Relaxed structures: YFe6Ga6

One point defect at a time was put into YFe6Ga6: Fe vacancy (site 2 of 2); Y-on-Fe antisite (site 2 of 2); Fe-on-Ga antisite (site 2 of 3). The perfect cell has 26 atoms. Its lattice was held, and the atoms relaxed.

YFe6Ga6 (Immm), spin-polarized, relaxed in PBEsol:
{"group": "Immm", "cell": {"a": 4.953, "b": 8.358, "c": 8.524}, "sites": [["Fe", "4h", 0, 0.257, 0.5], ["Fe", "8k", 0.25, 0.25, 0.25], ["Ga", "4g", 0, 0.3339, 0], ["Ga", "4i", 0, 0, 0.3445], ["Ga", "4j", 0, 0.5, 0.3155], ["Y", "2a", 0, 0, 0]]}

YFe6Ga6 (Immm), spin-polarized, relaxed in r2SCAN (doubtful):
{"group": "Immm", "cell": {"a": 5.013, "b": 8.554, "c": 8.621}, "sites": [["Fe", "4h", 0, 0.258, 0.5], ["Fe", "8k", 0.25, 0.25, 0.25], ["Ga", "4g", 0, 0.3337, 0], ["Ga", "4i", 0, 0, 0.346], ["Ga", "4j", 0, 0.5, 0.3116], ["Y", "2a", 0, 0, 0]]}

A neutral Fe vacancy (site 2 of 2) in YFe6Ga6 (Immm), 26-atom cell, spin-polarized, relaxed in PBEsol:
25
Lattice="-2.4767 4.1791 -4.2622 2.4767 -4.1791 -4.2622 -7.4301 -4.1791 4.2622" pbc="T T T"
Fe -4.925 -2.156 -4.27
Fe -0.002 -2.155 -4.269
Ga -2.458 -1.373 -4.27
Ga -2.496 1.373 -4.254
Y -2.484 -4.169 -4.235
Ga -4.958 -0.038 -2.931
Ga 0.003 -4.188 -2.694
Ga -4.972 -4.114 -2.646
Fe -6.189 -6.226 -2.154
Fe -3.693 -2.09 -2.148
Fe -1.238 -2.09 -2.131
Fe 1.216 -2.089 -2.114
Fe -6.194 2.047 -2.108
Fe -3.715 2.09 -2.131
Ga -7.411 -0.065 -1.616
Ga -2.48 0.009 -1.568
Ga -2.491 -4.183 -1.306
Ga -7.426 -4.141 -1.331
Ga -4.95 -5.569 0.017
Ga -4.957 -2.789 -0.017
Fe -7.459 -2.023 0.008
Fe -2.475 -2.024 0.007
Y 0.007 -0.011 -0.027
Ga -7.416 -4.175 1.306
Fe -6.192 -2.09 2.131

A neutral Fe vacancy (site 2 of 2) in YFe6Ga6 (Immm), 26-atom cell, spin-polarized, relaxed in r2SCAN (doubtful):
25
Lattice="-2.5064 4.2769 -4.3106 2.5064 -4.2769 -4.3106 -7.5192 -4.2769 4.3106" pbc="T T T"
Fe -3.751 -2.162 -6.437
Ga -0.011 0.009 -5.652
Y -2.529 -4.268 -4.278
Fe -5.023 -2.233 -4.287
Fe 0.001 -2.228 -4.312
Ga -2.506 -1.407 -4.304
Ga -2.507 1.407 -4.317
Ga -5.002 -0.009 -2.969
Ga 0.01 -4.287 -2.685
Ga -5.037 -4.228 -2.611
Fe -1.253 -2.138 -2.155
Fe -3.76 2.138 -2.155
Fe -3.763 -2.135 -2.136
Ga -7.495 -0.049 -1.7
Ga -2.516 0.01 -1.626
Ga -2.518 -4.283 -1.292
Ga -5.03 -5.684 -0.013
Ga -4.995 -2.87 0.013
Fe -7.509 -2.044 -0.023
Fe -2.507 -2.049 0.002
Ga -7.507 -4.27 1.292
Fe -6.262 -6.419 2.136
Fe -8.781 -2.115 2.127
Fe -6.266 -2.138 2.155
Y -7.497 -4.285 4.278

A neutral Y-on-Fe antisite (site 2 of 2) in YFe6Ga6 (Immm), 26-atom cell, spin-polarized, relaxed in PBEsol:
26
Lattice="-2.4767 4.1791 -4.2622 2.4767 -4.1791 -4.2622 -7.4301 -4.1791 4.2622" pbc="T T T"
Fe 1.188 -2.043 -6.406
Ga -0.223 -0.092 -5.49
Fe -4.88 -2.078 -4.325
Ga -2.452 -1.391 -4.272
Ga -2.501 1.391 -4.252
Y 2.374 -4.168 -4.234
Fe -0.033 -2.193 -4.238
Ga -4.731 0.092 -3.034
Ga -4.827 -4.282 -2.867
Ga -0.034 -4.198 -2.653
Y -6.192 -2.09 -2.131
Fe -3.619 -2.106 -2.146
Fe -1.238 -2.09 -2.131
Fe 1.143 -2.073 -2.116
Fe -6.141 2.043 -2.118
Fe -3.715 2.09 -2.131
Ga -2.443 0.018 -1.609
Ga -2.486 -4.181 -1.368
Ga -7.556 0.103 -1.395
Ga -5.099 -5.45 -0.186
Fe -2.443 -1.986 -0.024
Y -4.851 -0.011 -0.029
Fe -7.504 -2.101 0.063
Ga -4.808 -2.908 0.186
Ga -7.421 -4.177 1.368
Fe -6.192 -2.09 2.131

A neutral Y-on-Fe antisite (site 2 of 2) in YFe6Ga6 (Immm), 26-atom cell, spin-polarized, relaxed in r2SCAN (doubtful):
26
Lattice="-2.5064 4.2769 -4.3106 2.5064 -4.2769 -4.3106 -7.5192 -4.2769 4.3106" pbc="T T T"
Fe 1.194 -2.094 -6.477
Ga -0.237 -0.086 -5.554
Fe -4.916 -2.13 -4.396
Y 2.401 -4.264 -4.287
Fe -0.021 -2.247 -4.294
Ga -2.462 -1.429 -4.33
Ga -2.551 1.429 -4.292
Ga -4.776 0.086 -3.068
Ga -4.895 -4.386 -2.887
Ga -0.003 -0.001 -2.939
Ga -0.032 -4.287 -2.653
Fe -3.64 -2.16 -2.183
Y -6.266 -2.138 -2.155
Fe -1.253 -2.138 -2.155
Fe -3.76 2.138 -2.155
Fe 1.133 -2.117 -2.128
Fe -6.206 2.094 -2.144
Ga -2.475 0.01 -1.657
Ga -2.504 -4.276 -1.371
Ga -7.637 0.109 -1.424
Ga -5.164 -5.566 -0.182
Fe -2.485 -2.03 -0.017
Y -4.908 -0.013 -0.024
Fe -7.616 -2.146 0.086
Ga -4.861 -2.988 0.182
Fe -6.266 -2.138 2.155

A neutral Fe-on-Ga antisite (site 2 of 3) in YFe6Ga6 (Immm), 26-atom cell, spin-polarized, relaxed in PBEsol:
26
Lattice="-2.4767 4.1791 -4.2622 2.4767 -4.1791 -4.2622 -7.4301 -4.1791 4.2622" pbc="T T T"
Y 0 0 -8.517
Fe 1.21 -2.085 -6.391
Fe 0 0 -5.528
Fe 0.003 -2.172 -4.275
Fe -4.956 -2.145 -4.262
Ga -2.435 -1.379 -4.288
Ga -2.439 1.369 -4.288
Y -2.477 -4.179 -4.235
Ga 0 0 -2.979
Ga -4.953 0 -2.932
Ga -5.01 -4.171 -2.636
Ga 0.057 -4.187 -2.636
Fe -3.718 -6.259 -2.135
Fe -8.64 -2.094 -2.129
Fe -6.22 -2.075 -2.137
Fe -3.711 -2.086 -2.143
Fe -1.235 -2.099 -2.135
Fe -3.686 2.075 -2.137
Ga -7.436 0.024 -1.577
Ga -2.471 -0.024 -1.577
Ga -2.477 -4.179 -1.315
Ga -4.991 -5.548 -0.025
Ga -4.995 -2.8 -0.026
Fe -7.433 -2.007 -0.013
Fe -2.474 -2.034 0
Fe -3.719 -2.093 2.119

A neutral Fe-on-Ga antisite (site 2 of 3) in YFe6Ga6 (Immm), 26-atom cell, spin-polarized, relaxed in r2SCAN:
26
Lattice="-2.5064 4.2769 -4.3106 2.5064 -4.2769 -4.3106 -7.5192 -4.2769 4.3106" pbc="T T T"
Fe 1.231 -2.131 -6.463
Fe 0 0 -5.583
Y -2.506 -4.277 -4.281
Fe -5.009 -2.2 -4.321
Fe 0.001 -2.21 -4.321
Ga -2.471 -1.411 -4.333
Ga -2.474 1.398 -4.336
Ga -5.013 0 -2.974
Ga 0 0 -2.994
Ga -5.061 -4.272 -2.647
Ga 0.048 -4.282 -2.647
Fe -3.757 -6.408 -2.154
Fe -8.75 -2.146 -2.153
Fe -6.29 -2.134 -2.167
Fe -3.752 -2.134 -2.169
Fe -1.256 -2.145 -2.154
Fe -3.736 2.134 -2.167
Ga -7.519 0.018 -1.62
Ga -2.507 -0.018 -1.62
Ga -2.506 -4.277 -1.318
Ga -5.045 -5.675 -0.025
Ga -5.048 -2.865 -0.023
Fe -7.52 -2.067 -0.01
Fe -2.51 -2.077 -0.01
Y 0 0 0
Fe -3.767 -2.143 2.142
